Relaxed structures: ScTaO4

In ScTaO4, one O atom in 20 (next to 1 Sc and 2 Ta) was replaced by N or Cl. All runs used one cell of 30 atoms, in which the atoms and the lattice relaxed.

N substituting for O (next to 1 Sc and 2 Ta) in ScTaO4 (I-4m2), 1 in 20, spin-polarized, relaxed in PBEsol (Quantum ESPRESSO):
30
Lattice="-5.881 -1.9754 -5.0857 1.9598 -5.9247 5.0857 -1.9598 5.9247 5.0857" pbc="T T T"
Ta -5.881 0 -2.558
O -5.881 0 -0.587
O -1.964 0.12 -0.56
Sc -3.912 -3.956 0
Sc -3.919 -0.015 0.006
O -3.921 -5.925 0.566
O -3.888 -1.995 0.562
O -3.947 1.956 0.572
O -3.895 -3.962 2.22
O 0.033 -3.901 2.2
O -3.954 -0.049 2.2
O -0.026 0.012 2.22
N -3.92 3.95 2.323
Ta -3.907 -1.991 2.539
Ta -0.014 -1.959 2.539
Ta -3.926 1.943 2.549
O -1.952 -5.969 2.84
O -1.969 2.019 2.84
O -1.96 -1.975 2.861
O -5.879 2.044 2.855
O -3.92 -1.962 4.512
O -0.001 -1.988 4.512
O -3.916 1.854 4.525
Sc 1.951 -5.919 5.086
Sc -1.96 -1.975 5.119
Sc -1.962 1.989 5.092
O -1.993 3.97 5.648
O -1.933 0.019 5.658
Ta -1.954 0.032 7.634
O -0.002 -0.07 7.941

Cl substituting for O (next to 1 Sc and 2 Ta) in ScTaO4 (I-4m2), 1 in 20, relaxed in PBEsol (Quantum ESPRESSO):
30
Lattice="-5.8712 -2.0541 -5.0261 1.9495 -6.1397 5.0261 -1.9495 6.1397 5.0261" pbc="T T T"
O -5.772 -2.013 -2.842
Ta -5.869 -0.007 -2.549
O -5.869 -0.007 -0.553
O -1.954 0.183 -0.53
Sc -3.934 -4.14 -0.012
Sc -3.907 -0.063 -0.032
O -3.919 -6.147 0.53
O -3.865 -2.111 0.497
O -3.921 2.031 0.628
O -0.028 -3.915 2.137
O -3.889 -0.184 2.137
O -4.016 -4.141 2.184
Ta -3.922 -2.191 2.461
Ta 0.005 -1.908 2.461
Ta -3.915 1.654 2.527
Cl -3.908 4.09 2.593
O -1.964 -5.965 2.826
O -1.959 -2.05 2.815
O -5.865 -1.913 2.816
O -5.873 1.899 2.816
O -1.954 1.866 2.826
O -3.898 -2.103 4.454
O -0.019 -1.996 4.454
O -3.913 1.857 4.496
Sc -5.855 -2.013 5.014
Sc -1.959 -2.05 5
Sc -1.96 2.104 4.994
O -2.001 4.151 5.524
O -1.946 0.01 5.654
Ta -1.952 0.386 7.553
